Relaxed structures: TiCl3

Sheets with different numbers of (0001) layers were taken from layered TiCl3, stacked as in the bulk. Each sheet stands free in vacuum, and its atoms and in-plane lattice relaxed.

A sheet of TiCl3 (R-3), 1 layer, spin-polarized, relaxed in LDA (SIESTA):
8
Lattice="5.7885 0 0 -2.8942 5.013 0 0 0 15.8069" pbc="T T F"
Cl 1.939 0 6.509
Cl -0.97 1.68 6.509
Cl 1.925 3.333 6.509
Ti 2.894 1.671 7.903
Ti 0 3.342 7.903
Cl 3.849 0 9.297
Cl 0.97 1.68 9.297
Cl -1.925 3.333 9.297

A sheet of TiCl3 (R-3), 2 layers, spin-polarized, relaxed in LDA (SIESTA):
16
Lattice="5.7951 0 0 -2.8976 5.0187 0 0 0 21.6178" pbc="T T F"
Cl 1.943 0 6.608
Cl -0.971 1.683 6.608
Cl 1.926 3.336 6.608
Ti 2.898 1.673 8.001
Ti 0 3.346 8.002
Cl 3.854 0.001 9.393
Cl 0.971 1.681 9.393
Cl 3.868 3.337 9.393
Cl -0.956 1.672 12.225
Cl 1.928 3.354 12.225
Cl -0.971 5.011 12.225
Ti 0 0 13.617
Ti 0 3.346 13.616
Cl 0.954 1.673 15.01
Cl -1.926 3.356 15.01
Cl 0.971 5.009 15.01
